Relaxed structures: MgZnO2

Films of MgZnO2 with (001) faces were cut to different thicknesses. Each has the bulk's composition, and bare surfaces. The in-plane lattice was held at the bulk's, and all atoms relaxed.

The (001) surface of MgZnO2 (I41/amd), 4.3 Å film, relaxed in PBEsol (VASP):
8
Lattice="4.2358 0 0 0 4.2358 0 0 0 15.1951" pbc="T T F"
O 2.118 0 6.538
O 0 2.118 6.469
Zn 0 0 6.593
Mg 2.118 2.118 6.559
Mg 2.118 0 8.636
Zn 0 2.118 8.602
O 0 0 8.727
O 2.118 2.118 8.657

The (001) surface of MgZnO2 (I41/amd), 6.4 Å film, relaxed in PBEsol (VASP):
12
Lattice="4.2358 0 0 0 4.2358 0 0 0 17.3237" pbc="T T F"
O 2.118 0 6.544
O 0 2.118 6.484
Zn 0 0 6.575
Mg 2.118 2.118 6.552
O 2.118 2.118 8.628
O 0 0 8.696
Mg 2.118 0 8.662
Zn 0 2.118 8.662
Zn 2.118 2.118 10.749
Mg 0 0 10.772
O 2.118 0 10.78
O 0 2.118 10.839

The (001) surface of MgZnO2 (I41/amd), 8.5 Å film, relaxed in PBEsol (VASP):
16
Lattice="4.2358 0 0 0 4.2358 0 0 0 19.4523" pbc="T T F"
O 2.118 0 6.543
O 0 2.118 6.48
Zn 0 0 6.575
Mg 2.118 2.118 6.555
Zn 0 2.118 8.649
O 2.118 2.118 8.636
O 0 0 8.701
Mg 2.118 0 8.656
Mg 0 0 10.797
O 2.118 0 10.751
O 0 2.118 10.816
Zn 2.118 2.118 10.804
O 0 0 12.91
Zn 2.118 0 12.877
Mg 0 2.118 12.897
O 2.118 2.118 12.973

The (001) surface of MgZnO2 (I41/amd), 10.6 Å film, relaxed in PBEsol (VASP):
20
Lattice="4.2358 0 0 0 4.2358 0 0 0 21.5809" pbc="T T F"
O 2.118 0 6.542
O 0 2.118 6.479
Zn 0 0 6.574
Mg 2.118 2.118 6.553
Zn 0 2.118 8.648
O 2.118 2.118 8.633
O 0 0 8.7
Mg 2.118 0 8.657
Mg 0 0 10.79
O 2.118 0 10.759
O 0 2.118 10.822
Zn 2.118 2.118 10.79
O 0 0 12.881
Zn 2.118 0 12.933
Mg 0 2.118 12.924
O 2.118 2.118 12.948
Zn 0 0 15.007
O 0 2.118 15.039
Mg 2.118 2.118 15.028
O 2.118 0 15.102
